Crystal record: PoSe2 (C2/m)

PoSe2 was modelled from TeSe2 (P1) by replacing Te by Po.

Structure relaxed by HSE06+D3 in the program VASP. Also run on that structure: RPA@r2SCAN (VASP). Relaxed separately: r2SCAN+D3(BJ) (our DFT code).

Computing times, on virtual CPUs of a shared AMD EPYC server
Method | k-points | One run
HSE06+D3 (VASP) | 4×4×3 | not given
r2SCAN+D3(BJ) (our DFT code) | 10×10×7 | 1.9 min on 1 CPU
r2SCAN+rVV10 (VASP) | 10×10×7 | not given
DD-r2SCANH (VASP) | 6×6×4 | not given
RPA@r2SCAN (VASP) | n/a | not given
One run is the wall time to compute the 3-atom cell from scratch, at fixed geometry with those k-points, plus any analysis of its bands, orbitals and charges, which differs between methods. One run of DD-r2SCANH (VASP) leaves out the run for its permittivity. Semilocal runs correct the energies, forces and stresses of HSE06+D3 (VASP) for a coarse k-mesh, and a single run's time leaves them out. The RPA's time for a cell covers about twenty starts of its program, on the primitive cell and several k-meshes, which count as one run.

The RPA's numerical error is about 5 meV per atom in a crystal with a clear gap and 15 in one without, or at times three times that, so it doesn't resolve smaller differences. Spin-orbit coupling splits the 6p bands of Po by 2 eV or more, so the gaps, masses and densities of states of a method without it are rough. HSE06+D3 (VASP): In tests on layered crystals, this functional mostly had a layer's own lattice within 1%, but put the layers 2 to 3% too far apart. The HSE06+D3 k-mesh is coarse, which can put its gap about 0.05 eV off. A review of the runs doubts the highest phonon at Γ and band gap from HSE06+D3 (VASP), as the cell's symmetry or starting geometry may have kept it from a lower structure.

The crystal is monoclinic (C2/m). Its primitive cell in extended XYZ format, in Å:
3
Lattice="-1.4371 0.8357 -4.2861 2.5547 0.7706 -3.7435 0.0206 -5.2797 -0.7847" pbc="T T T"
Se 1.173 -0.62 -3.479
Se 1.418 -1.953 -5.442
Po -0.69 -3.894 -5.124

Po has 4 Se at 2.88 Å.

At 0 K, HSE06+D3 finds it unstable, with imaginary vibration at the zone centre (down to 26i cm⁻¹), though rVV10 in our DFT code finds no imaginary vibration at the zone centre.

Property | HSE06+D3 | r2SCAN+D3(BJ) | RPA@r2SCAN
Band gap (eV) | 1.19 | 0.74 | n/a
Formation energy (eV/atom) | n/a | −0.065 | −0.059
Volume per atom (Å³) | 29.59 | 29.29 | n/a
Highest TO phonon at Γ (cm⁻¹) | 244 | 208 | n/a

In HSE06+D3 the gap is indirect. Local-orbital vdW-DF in the program SIESTA disagrees on the volume per atom, giving 34.36 Å³. OptB86b-vdW in the program VASP disagrees on the band gap, giving 0.09 eV. Local-orbital LDA in the program CP2K has no result, as it relaxes the crystal to another structure.